Relaxed structures: Ba11CaSi24

A second Ca atom was put on Ba sites at different distances from the first, in Ca-doped BaSi2. All runs used one cell of 36 atoms, in which the atoms and the lattice relaxed.

Ba11CaSi24 (R-3m), relaxed in r2SCAN:
{"group": "R-3m", "cell": {"a": 14.293, "c": 15.167}, "sites": [["Ba", "6c", 0, 0, 0.3319], ["Ba", "9e", 0, 0.5, 0], ["Ba", "18h", 0.001, 0.5005, 0.3341], ["Ca", "3a", 0, 0, 0], ["Si", "18g", 0, 0.1665, 0.5], ["Si", "18g", 0, 0.3339, 0.5], ["Si", "36i", 0, 0.1655, 0.1619]]}

Ba11CaSi24 (R-3m), relaxed in PBEsol:
{"group": "R-3m", "cell": {"a": 14.209, "c": 14.786}, "sites": [["Ba", "6c", 0, 0, 0.332], ["Ba", "9e", 0, 0.5, 0], ["Ba", "18h", 0.0012, 0.5006, 0.3341], ["Ca", "3a", 0, 0, 0], ["Si", "18g", 0, 0.1664, 0.5], ["Si", "18g", 0, 0.3338, 0.5], ["Si", "36i", 0.0001, 0.1657, 0.1621]]}

Ba5CaSi12 (Cm), close pair, relaxed in r2SCAN:
{"group": "Cm", "cell": {"a": 12.996, "b": 14.333, "c": 9.585, "beta": 96.53}, "sites": [["Ba", "2a", 0.1628, 0.5, 0.6638], ["Ba", "2a", 0.3283, 0, 0.3307], ["Ba", "2a", 0.3304, 0.5, 0.3301], ["Ba", "2a", 0.4945, 0, 0.9983], ["Ba", "4b", 0.0878, 0.2517, 0.8371], ["Ba", "4b", 0.2559, 0.2524, 0.5053], ["Ba", "4b", 0.421, 0.2502, 0.1717], ["Ca", "2a", 0.1631, 0, 0.6683], ["Ca", "2a", 0.497, 0.5, 0.9913], ["Si", "4b", 0.0065, 0.3312, 0.5119], ["Si", "4b", 0.0239, 0.1607, 0.5163], ["Si", "4b", 0.0677, 0.0825, 0.3075], ["Si", "4b", 0.0718, 0.417, 0.3269], ["Si", "4b", 0.1755, 0.3342, 0.1775], ["Si", "4b", 0.1811, 0.167, 0.1764], ["Si", "4b", 0.2275, 0.0825, 0.9771], ["Si", "4b", 0.2395, 0.4176, 0.9901], ["Si", "4b", 0.343, 0.1688, 0.8469], ["Si", "4b", 0.3532, 0.3382, 0.852], ["Si", "4b", 0.3965, 0.0828, 0.6553], ["Si", "4b", 0.4113, 0.4178, 0.657]]}

Ba5CaSi12 (Cm), close pair, relaxed in PBEsol:
{"group": "Cm", "cell": {"a": 12.738, "b": 14.27, "c": 9.476, "beta": 97.97}, "sites": [["Ba", "2a", 0.164, 0.5, 0.6663], ["Ba", "2a", 0.3295, 0, 0.3296], ["Ba", "2a", 0.3314, 0.5, 0.3327], ["Ba", "2a", 0.4962, 0, 0.999], ["Ba", "4b", 0.0868, 0.252, 0.8361], ["Ba", "4b", 0.2547, 0.2526, 0.5039], ["Ba", "4b", 0.4196, 0.2503, 0.1702], ["Ca", "2a", 0.163, 0, 0.6657], ["Ca", "2a", 0.4969, 0.5, 0.9931], ["Si", "4b", 0.0046, 0.3315, 0.5091], ["Si", "4b", 0.0202, 0.1626, 0.5139], ["Si", "4b", 0.0703, 0.0825, 0.3123], ["Si", "4b", 0.0753, 0.4172, 0.3299], ["Si", "4b", 0.1715, 0.3339, 0.1733], ["Si", "4b", 0.1788, 0.1671, 0.1749], ["Si", "4b", 0.2294, 0.0824, 0.9789], ["Si", "4b", 0.2446, 0.4178, 0.9953], ["Si", "4b", 0.3417, 0.1682, 0.8449], ["Si", "4b", 0.3476, 0.3362, 0.8464], ["Si", "4b", 0.3998, 0.0827, 0.6563], ["Si", "4b", 0.4147, 0.4179, 0.6614]]}

Ba5CaSi12 (R3m), middle pair, relaxed in r2SCAN:
{"group": "R3m", "cell": {"a": 14.28, "c": 14.988}, "sites": [["Ba", "3a", 0, 0, 0.3334], ["Ba", "9b", 0, 0.5, 0.3333], ["Ba", "9b", 0.001, 0.5005, 0.0009], ["Ba", "9b", 0.1672, 0.3344, 0.9991], ["Ca", "3a", 0, 0, 0.6681], ["Ca", "3a", 0, 0, 0.9986], ["Si", "18c", 0.0001, 0.1654, 0.1618], ["Si", "18c", 0.0004, 0.3337, 0.4999], ["Si", "18c", 0.1647, 0, 0.8334], ["Si", "18c", 0.1654, 0.0001, 0.5049]]}

Ba5CaSi12 (R3m), middle pair, relaxed in PBEsol:
{"group": "R3m", "cell": {"a": 14.203, "c": 14.61}, "sites": [["Ba", "3a", 0, 0, 0.3333], ["Ba", "9b", 0, 0.5, 0.3333], ["Ba", "9b", 0.0012, 0.5006, 0.0009], ["Ba", "9b", 0.1673, 0.3346, 0.9991], ["Ca", "3a", 0, 0, 0.668], ["Ca", "3a", 0, 0, 0.9987], ["Si", "18c", 0, 0.1651, 0.8333], ["Si", "18c", 0, 0.3331, 0.8334], ["Si", "18c", 0.0001, 0.1656, 0.162], ["Si", "18c", 0.1656, 0.0001, 0.5047]]}

Ba5CaSi12 (C2/m), far pair, relaxed in r2SCAN:
{"group": "C2/m", "cell": {"a": 13.104, "b": 13.986, "c": 9.798, "beta": 99.47}, "sites": [["Ba", "4f", 0.25, 0.25, 0.5], ["Ba", "4i", 0.1685, 0.5, 0.6669], ["Ba", "4i", 0.1685, 0, 0.6666], ["Ba", "8j", 0.0866, 0.25, 0.833], ["Ca", "2a", 0, 0, 0], ["Ca", "2b", 0, 0.5, 0], ["Si", "4h", 0, 0.1644, 0.5], ["Si", "4h", 0, 0.3356, 0.5], ["Si", "8j", 0.0794, 0.0845, 0.3284], ["Si", "8j", 0.0798, 0.4155, 0.3289], ["Si", "8j", 0.1592, 0.3363, 0.1589], ["Si", "8j", 0.1603, 0.1641, 0.1601], ["Si", "8j", 0.2494, 0.0841, 0.9996]]}

Ba5CaSi12 (C2/m), far pair, relaxed in PBEsol:
{"group": "C2/m", "cell": {"a": 12.79, "b": 14.098, "c": 9.578, "beta": 99.68}, "sites": [["Ba", "4f", 0.25, 0.25, 0.5], ["Ba", "4i", 0.1682, 0.5, 0.6661], ["Ba", "4i", 0.1682, 0, 0.666], ["Ba", "8j", 0.0862, 0.25, 0.8333], ["Ca", "2a", 0, 0, 0], ["Ca", "2b", 0, 0.5, 0], ["Si", "4h", 0, 0.1655, 0.5], ["Si", "4h", 0, 0.3345, 0.5], ["Si", "8j", 0.079, 0.0833, 0.328], ["Si", "8j", 0.0791, 0.4167, 0.3281], ["Si", "8j", 0.1612, 0.3348, 0.1608], ["Si", "8j", 0.1615, 0.1652, 0.1611], ["Si", "8j", 0.2499, 0.0829, 0.9999]]}
